Tetragonal MgFeO2 from first principles

This crystal was derived from MgNiO2 (I41/amd) by replacing Ni by Fe.

Method
r2SCAN: meta-GGA DFT (our DFT code), gave the structure
PBEsol: plane-wave DFT (our DFT code), relaxed for itself
MACE-MPA-0: machine-learned potential, relaxed for itself

Computing times, on virtual CPUs of a shared AMD EPYC server
Method | k-points | One run
r2SCAN (our DFT code) | 11×11×11 | 1.8 min on 1 CPU
PBEsol (our DFT code) | 11×11×11 | 49 s on 1 CPU
r2SCAN+SOC (VASP) | 11×11×11 | not given
r2SCAN (our DFT code, second run) | 11×11×11 | 53 s on 1 CPU
OFR2 (VASP) | 11×11×11 | not given
HSE06 (VASP) | 6×6×6 | not given
MACE-MPA-0 | n/a | under 1 s on 1 CPU
PBEsol+DMFT (w2dynamics) | 14×14×14 | not given
One run is the wall time to compute the 8-atom cell from scratch, at fixed geometry with those k-points, plus any analysis of its bands, orbitals and charges, which differs between methods. DMFT's k-points and times are for primitive cells, which can have fewer atoms, and one run covers its bands and all the iterations of its loop.

r2SCAN often misses the gap of magnetic compounds like this one. The density of states is a broadened average over interpolated bands, and can be 20% or more from the value at the Fermi level itself. Bulk MgFeO2 was computed with parallel spins. At its relaxed geometry under PBEsol, the lower of two antiparallel starts ends about 50 meV per magnetic atom higher, and no other order was tried. A review of the runs doubts the band gap, density of states and formation energy from r2SCAN (our DFT code) and r2SCAN (our DFT code, second run), as the run may have ended in a false, metastable or unconverged electronic or spin state.

Properties
Property | r2SCAN | PBEsol | MACE-MPA-0
Formation energy (eV/atom) | −2.070 | −1.793 | n/a
Spin moment per atom (μB) | 1.00 | 0.99 | n/a
Volume per atom (Å³) | 9.52 | 9.44 | 10.50
Bulk modulus (GPa) | n/a | 171 | 138
Density of states at E_F (states/eV per atom) | 0.34 | 0.40 | n/a
Shear modulus (GPa) | n/a | 80 | 48

It has no band gap in r2SCAN, and the states at the Fermi level are mainly Fe d. The hybrid HSE06 in our DFT code has no result, as its electronic state failed the program's own checks. The hybrid HSEsol in our DFT code has no result, as its electronic state failed the program's own checks. Dynamical mean-field theory (PBEsol+DMFT in w2dynamics; U = 7.2 eV and J = 0.82 eV on Fe d; a static U of 8 eV on O p) describes the paramagnet at 600 K. Such results depend on U and J, and a gap is typically 0.6 eV off. The paramagnet is an insulator, whose states are 90% Fe d just below the gap and 86% just above. It has a gap of about 3.5 eV and unscreened d moments of up to 3.8 μB.

Stability
At 0 K, r2SCAN finds it unstable, with imaginary vibration at the zone centre (down to 591i cm⁻¹), though PBEsol finds no imaginary vibration at the zone centre.

Structure
The crystal is tetragonal (I41/amd). Its primitive cell in fractional coordinates:
a, b, c = 5.217, 5.217, 5.217 Å; α, β, γ = 132.29°, 132.29°, 69.77°
O 0.7407 0.7407 0
O 0.0093 0.5093 0.5
O 0.4907 0.9907 0.5
O 0.2593 0.2593 0
Mg 0.25 0.75 0.5
Mg 0.5 0.5 0
Fe 0 0 0
Fe 0.75 0.25 0.5